Relaxed structures: RhPdAg4

In RhPdAg4, every Pd atom was replaced by Ni, Cu or Au. Each began in the structure of RhPdAg4, and the atoms and the lattice relaxed within its symmetry.

RhPdAg4 (Pmmm), spin-polarized, relaxed in PBEsol (our DFT code):
{"group": "Pmmm", "cell": {"a": 2.768, "b": 4.023, "c": 8.459}, "sites": [["Ag", "2q", 0, 0, 0.3356], ["Ag", "2t", 0.5, 0.5, 0.1654], ["Pd", "1a", 0, 0, 0], ["Rh", "1h", 0.5, 0.5, 0.5]]}

RhPdAg4 (Pmmm), spin-polarized, relaxed in N12 (VASP):
{"group": "Pmmm", "cell": {"a": 2.79, "b": 4.057, "c": 8.512}, "sites": [["Ag", "2q", 0, 0, 0.3354], ["Ag", "2t", 0.5, 0.5, 0.1657], ["Pd", "1a", 0, 0, 0], ["Rh", "1h", 0.5, 0.5, 0.5]]}

RhNiAg4 (Pmmm), spin-polarized, relaxed in N12 (VASP):
{"group": "Pmmm", "cell": {"a": 2.756, "b": 3.955, "c": 8.466}, "sites": [["Ag", "2q", 0, 0, 0.3305], ["Ag", "2t", 0.5, 0.5, 0.1581], ["Ni", "1a", 0, 0, 0], ["Rh", "1h", 0.5, 0.5, 0.5]]}

RhNiAg4 (Pmmm), spin-polarized, relaxed in HSE06 (our DFT code) (doubtful):
{"group": "Pmmm", "cell": {"a": 2.794, "b": 4.066, "c": 8.552}, "sites": [["Ag", "2q", 0, 0, 0.3334], ["Ag", "2t", 0.5, 0.5, 0.1613], ["Ni", "1a", 0, 0, 0], ["Rh", "1h", 0.5, 0.5, 0.5]]}

RhCuAg4 (Pmmm), spin-polarized, relaxed in N12 (VASP):
{"group": "Pmmm", "cell": {"a": 2.782, "b": 3.956, "c": 8.526}, "sites": [["Ag", "2q", 0, 0, 0.3331], ["Ag", "2t", 0.5, 0.5, 0.1601], ["Cu", "1a", 0, 0, 0], ["Rh", "1h", 0.5, 0.5, 0.5]]}

RhCuAg4 (Pmmm), spin-polarized, relaxed in r2SCAN (our DFT code):
{"group": "Pmmm", "cell": {"a": 2.777, "b": 3.979, "c": 8.552}, "sites": [["Ag", "2q", 0, 0, 0.3325], ["Ag", "2t", 0.5, 0.5, 0.1593], ["Cu", "1a", 0, 0, 0], ["Rh", "1h", 0.5, 0.5, 0.5]]}

RhCuAg4 (Pmmm), spin-polarized, relaxed in HSE06 (our DFT code):
{"group": "Pmmm", "cell": {"a": 2.793, "b": 4.05, "c": 8.576}, "sites": [["Ag", "2q", 0, 0, 0.3332], ["Ag", "2t", 0.5, 0.5, 0.1607], ["Cu", "1a", 0, 0, 0], ["Rh", "1h", 0.5, 0.5, 0.5]]}

RhAuAg4 (Pmmm), spin-polarized, relaxed in N12 (VASP):
{"group": "Pmmm", "cell": {"a": 2.81, "b": 4.072, "c": 8.664}, "sites": [["Ag", "2q", 0, 0, 0.3397], ["Ag", "2t", 0.5, 0.5, 0.171], ["Au", "1a", 0, 0, 0], ["Rh", "1h", 0.5, 0.5, 0.5]]}

RhAuAg4 (Pmmm), spin-polarized, relaxed in r2SCAN (our DFT code):
{"group": "Pmmm", "cell": {"a": 2.802, "b": 4.119, "c": 8.701}, "sites": [["Ag", "2q", 0, 0, 0.3398], ["Ag", "2t", 0.5, 0.5, 0.1712], ["Au", "1a", 0, 0, 0], ["Rh", "1h", 0.5, 0.5, 0.5]]}

RhAuAg4 (Pmmm), spin-polarized, relaxed in HSE06 (our DFT code):
{"group": "Pmmm", "cell": {"a": 2.822, "b": 4.161, "c": 8.719}, "sites": [["Ag", "2q", 0, 0, 0.339], ["Ag", "2t", 0.5, 0.5, 0.1703], ["Au", "1a", 0, 0, 0], ["Rh", "1h", 0.5, 0.5, 0.5]]}

RhNiAg4 (Pmmm), held on the lattice of RhPdAg4, spin-polarized, relaxed in PBEsol (our DFT code):
{"group": "Pmmm", "cell": {"a": 2.768, "b": 4.023, "c": 8.459}, "sites": [["Ag", "2q", 0, 0, 0.3311], ["Ag", "2t", 0.5, 0.5, 0.1589], ["Ni", "1a", 0, 0, 0], ["Rh", "1h", 0.5, 0.5, 0.5]]}

RhNiAg4 (Pmmm), held on the lattice of RhPdAg4, spin-polarized, relaxed in N12 (VASP):
{"group": "Pmmm", "cell": {"a": 2.79, "b": 4.057, "c": 8.512}, "sites": [["Ag", "2q", 0, 0, 0.3311], ["Ag", "2t", 0.5, 0.5, 0.159], ["Ni", "1a", 0, 0, 0], ["Rh", "1h", 0.5, 0.5, 0.5]]}

RhNiAg4 (Pmmm), held on the lattice of RhPdAg4, spin-polarized, relaxed in r2SCAN (our DFT code) (doubtful):
{"group": "Pmmm", "cell": {"a": 2.789, "b": 4.092, "c": 8.53}, "sites": [["Ag", "2q", 0, 0, 0.3314], ["Ag", "2t", 0.5, 0.5, 0.1594], ["Ni", "1a", 0, 0, 0], ["Rh", "1h", 0.5, 0.5, 0.5]]}

RhNiAg4 (Pmmm), held on the lattice of RhPdAg4, spin-polarized, relaxed in HSE06 (our DFT code) (doubtful):
{"group": "Pmmm", "cell": {"a": 2.795, "b": 4.118, "c": 8.608}, "sites": [["Ag", "2q", 0, 0, 0.3338], ["Ag", "2t", 0.5, 0.5, 0.1616], ["Ni", "1a", 0, 0, 0], ["Rh", "1h", 0.5, 0.5, 0.5]]}
